Nb2MnRu (Fm-3m)

Nb2MnRu was built from Ta2MnRu (Fm-3m) by replacing Ta by Nb.

How was it computed?
Structure relaxed by r2SCAN in our DFT code. Relaxed separately: the hybrid HSE06 (our DFT code), PBEsol (our DFT code) and the machine-learned potential PET-OMat-S.

Computing times, on virtual CPUs of a shared AMD EPYC server
Method | k-points | One run
r2SCAN (our DFT code) | 10×10×10 | 25 s on 1 CPU
r2SCAN (VASP) | 10×10×10 | not given
PBEsol (our DFT code) | 10×10×10 | 18 s on 1 CPU
rMS-RPBEl (VASP) | 10×10×10 | not given
revTPSS (VASP) | 10×10×10 | not given
HSE06 (our DFT code) | 8×8×8 | 53 s on 2 CPUs
HSE12 (our DFT code) | 8×8×8 | 44 s on 2 CPUs
RPA@PBEsol (VASP) | n/a | not given
PET-OMat-S | n/a | under 1 s on 1 CPU
PBEsol+DMFT (w2dynamics) | 16×16×16 | not given
One run is the wall time to compute the 4-atom cell from scratch, at fixed geometry with those k-points, plus any analysis of its bands, orbitals and charges, which differs between methods. The RPA's time for a cell covers about twenty starts of its program, on the primitive cell and several k-meshes, which count as one run. DMFT's k-points and times are for primitive cells, which can have fewer atoms, and one run covers its bands and all the iterations of its loop.

The properties listed below are for a state with no moment on Mn. The formation energy's elemental references include antiferromagnetic fcc Mn. The Fermi velocity is from interpolated bands, which at times puts it 10 to 20% too low. HSE06 tends to make a metal's bands too wide and its moments too large, so a GGA is often nearer to measurement. The density of states is a broadened average over interpolated bands, and can be 20% or more from the value at the Fermi level itself.

What does the calculation predict?
Property | r2SCAN | HSE06 | PBEsol | PET-OMat-S
Formation energy (eV/atom) | −0.102 | 0.102 | −0.148 | −0.140
Volume per atom (Å³) | 15.03 | 14.90 | 14.71 | 15.36
Bulk modulus (GPa) | n/a | 248 | 248 | 206
Density of states at E_F (states/eV per atom) | 0.73 | 0.44 | 1.00 | n/a
Shear modulus (GPa) | n/a | 107 | 68 | 66
Debye temperature from elasticity (K) | n/a | 453 | 365 | 360
Highest phonon at Γ (cm⁻¹) | 214 | 250 | 199 | 201
Mean Fermi velocity (10⁵ m/s) | 3.6 | 5.0 | 3.1 | n/a

It has no band gap in r2SCAN, and the states at the Fermi level are mainly Nb d and Ru d. It has none in HSE06 or HSE12 either. With 14×14×14 k-points in place of 10×10×10, r2SCAN gives a density of states at E_F of 0.79 states/eV per atom. Dynamical mean-field theory (PBEsol+DMFT in w2dynamics; U = 6 eV and J = 0.76 eV on Mn d; U = 3 eV and J = 0.48 eV on Nb d; U = 4.7 eV and J = 0.62 eV on Ru d) describes the paramagnet at 600 K. Such results depend on U and J. The paramagnet is a Fermi liquid. It has a mass enhancement of 1.4 and unscreened d moments of up to 0.7 μB.

What is known of its stability?
At 0 K, r2SCAN finds no imaginary vibration at the zone centre. The RPA's numerical error is about 5 meV per atom in a crystal with a clear gap and 15 in one without (40 in a magnetic metal), or at times three times that, so it doesn't resolve smaller differences. Its formation energies count from magnetic elements whose own energies can be 0.1 to 0.2 eV per atom off. In RPA@PBEsol (VASP), at the r2SCAN geometry and so with some strain energy, this crystal's formation energy from the elements is −0.170 eV/atom.

Where are the atoms?
The crystal is cubic, Fm-3m (No. 225), with a = 6.218 Å. Its sites are Mn 4a (0, 0, 0); Ru 4b (0, 0, 1/2); Nb 8c (1/4, 1/4, 1/4).